Relaxed structures: ScInCS

In ScInCS, every C atom was replaced by Si or Ge. Each began in the structure of ScInCS, and the atoms and the lattice relaxed within its symmetry.

ScInCS (P3m1), relaxed in LDA (Quantum ESPRESSO):
{"group": "P3m1", "cell": {"a": 3.78, "c": 6.31}, "sites": [["C", "1a", 0, 0, 0.8783], ["In", "1b", "1/3", "2/3", 0.9443], ["S", "1b", "1/3", "2/3", 0.3828], ["Sc", "1a", 0, 0, 0.5546]]}

ScInCS (P3m1), relaxed in r2SCAN+rVV10 (our DFT code):
{"group": "P3m1", "cell": {"a": 3.84, "c": 6.423}, "sites": [["C", "1a", 0, 0, 0.8756], ["In", "1b", "1/3", "2/3", 0.946], ["S", "1b", "1/3", "2/3", 0.3839], ["Sc", "1a", 0, 0, 0.5545]]}

ScInCS (P3m1), relaxed in vdW-DF-cx (SIESTA):
{"group": "P3m1", "cell": {"a": 3.855, "c": 6.463}, "sites": [["C", "1a", 0, 0, 0.8747], ["In", "1b", "1/3", "2/3", 0.9435], ["S", "1b", "1/3", "2/3", 0.3876], ["Sc", "1a", 0, 0, 0.5542]]}

ScInSiS (P3m1), relaxed in r2SCAN+rVV10 (our DFT code):
{"group": "P3m1", "cell": {"a": 4.4, "c": 5.826}, "sites": [["In", "1b", "1/3", "2/3", 0.9853], ["S", "1b", "1/3", "2/3", 0.4481], ["Sc", "1a", 0, 0, 0.4133], ["Si", "1a", 0, 0, 0.9132]]}

ScInSiS (P3m1), relaxed in vdW-DF-cx (SIESTA):
{"group": "P3m1", "cell": {"a": 4.385, "c": 5.838}, "sites": [["In", "1b", "1/3", "2/3", 0], ["S", "1b", "1/3", "2/3", 0.4587], ["Sc", "1a", 0, 0, 0.4003], ["Si", "1a", 0, 0, 0.901]]}

ScInGeS (P3m1), relaxed in LDA (Quantum ESPRESSO):
{"group": "P3m1", "cell": {"a": 4.316, "c": 5.77}, "sites": [["Ge", "1a", 0, 0, 0.891], ["In", "1b", "1/3", "2/3", 0.0133], ["S", "1b", "1/3", "2/3", 0.4612], ["Sc", "1a", 0, 0, 0.3945]]}

ScInGeS (P3m1), relaxed in r2SCAN+rVV10 (our DFT code):
{"group": "P3m1", "cell": {"a": 4.421, "c": 5.855}, "sites": [["Ge", "1a", 0, 0, 0.9053], ["In", "1b", "1/3", "2/3", 0.994], ["S", "1b", "1/3", "2/3", 0.4496], ["Sc", "1a", 0, 0, 0.4111]]}

ScInGeS (P3m1), relaxed in vdW-DF-cx (SIESTA):
{"group": "P3m1", "cell": {"a": 4.411, "c": 5.892}, "sites": [["Ge", "1a", 0, 0, 0.8938], ["In", "1b", "1/3", "2/3", 0.0078], ["S", "1b", "1/3", "2/3", 0.4591], ["Sc", "1a", 0, 0, 0.3993]]}
